Relaxed structures: Hg3ZnS2Se2

A uniaxial stress strained Hg3ZnS2Se2 along [1-100]. Positive strain is tensile. Indices refer to the conventional cell of the ordered crystal (P3m1). The atoms and the rest of the lattice relaxed, so that the only stress is the imposed one.

Hg3ZnS2Se2 (P3m1), relaxed in r2SCAN (VASP):
{"group": "P3m1", "cell": {"a": 4.164, "c": 13.916}, "sites": [["Hg", "1a", 0, 0, 0.25], ["Hg", "1a", 0, 0, 0.768], ["Hg", "1b", "1/3", "2/3", 0.4971], ["S", "1a", 0, 0, 0.4318], ["S", "1a", 0, 0, 0.951], ["Se", "1b", "1/3", "2/3", 0.171], ["Se", "1b", "1/3", "2/3", 0.6879], ["Zn", "1b", "1/3", "2/3", 0.9951]]}

Hg3ZnS2Se2 (P3m1), relaxed in LDA (VASP):
{"group": "P3m1", "cell": {"a": 4.094, "c": 13.674}, "sites": [["Hg", "1a", 0, 0, 0.2501], ["Hg", "1a", 0, 0, 0.7684], ["Hg", "1b", "1/3", "2/3", 0.4969], ["S", "1a", 0, 0, 0.4322], ["S", "1a", 0, 0, 0.9515], ["Se", "1b", "1/3", "2/3", 0.1709], ["Se", "1b", "1/3", "2/3", 0.688], ["Zn", "1b", "1/3", "2/3", 0.9941]]}

Hg3ZnS2Se2 (P3m1), -0.5% uniaxial strain along [1-100], relaxed in r2SCAN (VASP):
{"group": "Cm", "cell": {"a": 7.177, "b": 4.174, "c": 13.929, "beta": 90.01}, "sites": [["Hg", "2a", 0.0001, 0, 0.7499], ["Hg", "2a", 0.0004, 0, 0.2318], ["Hg", "2a", 0.3327, 0, 0.5027], ["S", "2a", 0.4984, 0.5, 0.5683], ["S", "2a", 0.4993, 0.5, 0.0491], ["Se", "2a", 0.3347, 0, 0.8292], ["Se", "2a", 0.3351, 0, 0.3121], ["Zn", "2a", 0.3327, 0, 0.005]]}

Hg3ZnS2Se2 (P3m1), -0.5% uniaxial strain along [1-100], relaxed in PBEsol (Quantum ESPRESSO):
{"group": "Cm", "cell": {"a": 7.123, "b": 4.144, "c": 13.787, "beta": 90.01}, "sites": [["Hg", "2a", 0.0001, 0, 0.7496], ["Hg", "2a", 0.0002, 0, 0.232], ["Hg", "2a", 0.3332, 0, 0.5032], ["S", "2a", 0.4987, 0.5, 0.5678], ["S", "2a", 0.4989, 0.5, 0.049], ["Se", "2a", 0.3348, 0, 0.8286], ["Se", "2a", 0.3349, 0, 0.3121], ["Zn", "2a", 0.3325, 0, 0.0057]]}

Hg3ZnS2Se2 (P3m1), -0.5% uniaxial strain along [1-100], relaxed in LDA (VASP):
{"group": "Cm", "cell": {"a": 7.056, "b": 4.105, "c": 13.688, "beta": 90.02}, "sites": [["Hg", "2a", 0, 0, 0.7498], ["Hg", "2a", 0.0005, 0, 0.2315], ["Hg", "2a", 0.333, 0, 0.5029], ["S", "2a", 0.4985, 0.5, 0.568], ["S", "2a", 0.4989, 0.5, 0.0486], ["Se", "2a", 0.3347, 0, 0.8292], ["Se", "2a", 0.3351, 0, 0.3121], ["Zn", "2a", 0.3325, 0, 0.0059]]}

Hg3ZnS2Se2 (P3m1), +0.5% uniaxial strain along [1-100], relaxed in r2SCAN (VASP):
{"group": "Cm", "cell": {"a": 7.249, "b": 4.152, "c": 13.904, "beta": 90.01}, "sites": [["Hg", "2a", 0.0001, 0, 0.7502], ["Hg", "2a", 0.0006, 0, 0.2321], ["Hg", "2a", 0.1662, 0.5, 0.503], ["S", "2a", 0.4984, 0.5, 0.568], ["S", "2a", 0.4989, 0.5, 0.0489], ["Se", "2a", 0.1681, 0.5, 0.8288], ["Se", "2a", 0.1687, 0.5, 0.312], ["Zn", "2a", 0.1656, 0.5, 0.005]]}

Hg3ZnS2Se2 (P3m1), +0.5% uniaxial strain along [1-100], relaxed in PBEsol (Quantum ESPRESSO):
{"group": "Cm", "cell": {"a": 7.195, "b": 4.122, "c": 13.761, "beta": 90.01}, "sites": [["Hg", "2a", 0.0001, 0, 0.7499], ["Hg", "2a", 0.0002, 0, 0.2323], ["Hg", "2a", 0.1666, 0.5, 0.5035], ["S", "2a", 0.4988, 0.5, 0.5675], ["S", "2a", 0.499, 0.5, 0.0488], ["Se", "2a", 0.168, 0.5, 0.8283], ["Se", "2a", 0.1682, 0.5, 0.3119], ["Zn", "2a", 0.1658, 0.5, 0.0058]]}

Hg3ZnS2Se2 (P3m1), +0.5% uniaxial strain along [1-100], relaxed in LDA (VASP):
{"group": "Cm", "cell": {"a": 7.127, "b": 4.084, "c": 13.66, "beta": 90.01}, "sites": [["Hg", "2a", 0.0001, 0, 0.75], ["Hg", "2a", 0.0006, 0, 0.2318], ["Hg", "2a", 0.1666, 0.5, 0.5033], ["S", "2a", 0.4986, 0.5, 0.0484], ["S", "2a", 0.4988, 0.5, 0.5677], ["Se", "2a", 0.1681, 0.5, 0.8289], ["Se", "2a", 0.1685, 0.5, 0.3119], ["Zn", "2a", 0.1655, 0.5, 0.006]]}

Hg3ZnS2Se2 (P3m1), +1% uniaxial strain along [1-100], relaxed in r2SCAN (VASP):
{"group": "Cm", "cell": {"a": 7.285, "b": 4.142, "c": 13.889, "beta": 90.03}, "sites": [["Hg", "2a", 0, 0, 0.7503], ["Hg", "2a", 0.0008, 0, 0.2323], ["Hg", "2a", 0.1657, 0.5, 0.5032], ["S", "2a", 0.4969, 0.5, 0.5679], ["S", "2a", 0.4986, 0.5, 0.0488], ["Se", "2a", 0.1693, 0.5, 0.8286], ["Se", "2a", 0.1701, 0.5, 0.3119], ["Zn", "2a", 0.1653, 0.5, 0.0049]]}

Hg3ZnS2Se2 (P3m1), +1% uniaxial strain along [1-100], relaxed in PBEsol (Quantum ESPRESSO):
{"group": "Cm", "cell": {"a": 7.23, "b": 4.111, "c": 13.746, "beta": 90.01}, "sites": [["Hg", "2a", 0.0001, 0, 0.7501], ["Hg", "2a", 0.0002, 0, 0.2325], ["Hg", "2a", 0.1667, 0.5, 0.5037], ["S", "2a", 0.4977, 0.5, 0.5674], ["S", "2a", 0.498, 0.5, 0.0487], ["Se", "2a", 0.1694, 0.5, 0.8281], ["Se", "2a", 0.1696, 0.5, 0.3118], ["Zn", "2a", 0.1649, 0.5, 0.0058]]}

Hg3ZnS2Se2 (P3m1), +1% uniaxial strain along [1-100], relaxed in LDA (VASP):
{"group": "Cm", "cell": {"a": 7.163, "b": 4.073, "c": 13.646, "beta": 90.02}, "sites": [["Hg", "2a", 0.0002, 0, 0.7502], ["Hg", "2a", 0.001, 0, 0.232], ["Hg", "2a", 0.1666, 0.5, 0.5034], ["S", "2a", 0.4974, 0.5, 0.0483], ["S", "2a", 0.4976, 0.5, 0.5675], ["Se", "2a", 0.1694, 0.5, 0.8287], ["Se", "2a", 0.1703, 0.5, 0.3118], ["Zn", "2a", 0.1643, 0.5, 0.006]]}

Hg3ZnS2Se2 (P3m1), +1% uniaxial strain along [1-100], other dimensions held, relaxed in r2SCAN (VASP):
{"group": "Cm", "cell": {"a": 7.285, "b": 4.165, "c": 13.915, "beta": 90.0}, "sites": [["Hg", "2a", 0.0004, 0, 0.2325], ["Hg", "2a", 0.1661, 0.5, 0.5033], ["Hg", "2a", 0.5, 0.5, 0.7504], ["S", "2a", 0.498, 0.5, 0.5679], ["S", "2a", 0.4992, 0.5, 0.0489], ["Se", "2a", 0.1683, 0.5, 0.8284], ["Se", "2a", 0.1688, 0.5, 0.3118], ["Zn", "2a", 0.1659, 0.5, 0.0048]]}

Hg3ZnS2Se2 (P3m1), +1% uniaxial strain along [1-100], other dimensions held, relaxed in PBEsol (Quantum ESPRESSO):
{"group": "Cm", "cell": {"a": 7.23, "b": 4.133, "c": 13.774, "beta": 90.0}, "sites": [["Hg", "2a", 0.0001, 0, 0.7501], ["Hg", "2a", 0.0002, 0, 0.2327], ["Hg", "2a", 0.1666, 0.5, 0.5037], ["S", "2a", 0.4984, 0.5, 0.5673], ["S", "2a", 0.4987, 0.5, 0.0489], ["Se", "2a", 0.1684, 0.5, 0.8279], ["Se", "2a", 0.1687, 0.5, 0.3117], ["Zn", "2a", 0.1655, 0.5, 0.0056]]}

Hg3ZnS2Se2 (P3m1), +1% uniaxial strain along [1-100], other dimensions held, relaxed in LDA (VASP):
{"group": "Cm", "cell": {"a": 7.163, "b": 4.094, "c": 13.674, "beta": 90.0}, "sites": [["Hg", "2a", 0.0001, 0, 0.7503], ["Hg", "2a", 0.0006, 0, 0.2322], ["Hg", "2a", 0.1667, 0.5, 0.5035], ["S", "2a", 0.4983, 0.5, 0.0484], ["S", "2a", 0.4984, 0.5, 0.5675], ["Se", "2a", 0.1684, 0.5, 0.8285], ["Se", "2a", 0.1689, 0.5, 0.3117], ["Zn", "2a", 0.1651, 0.5, 0.0058]]}
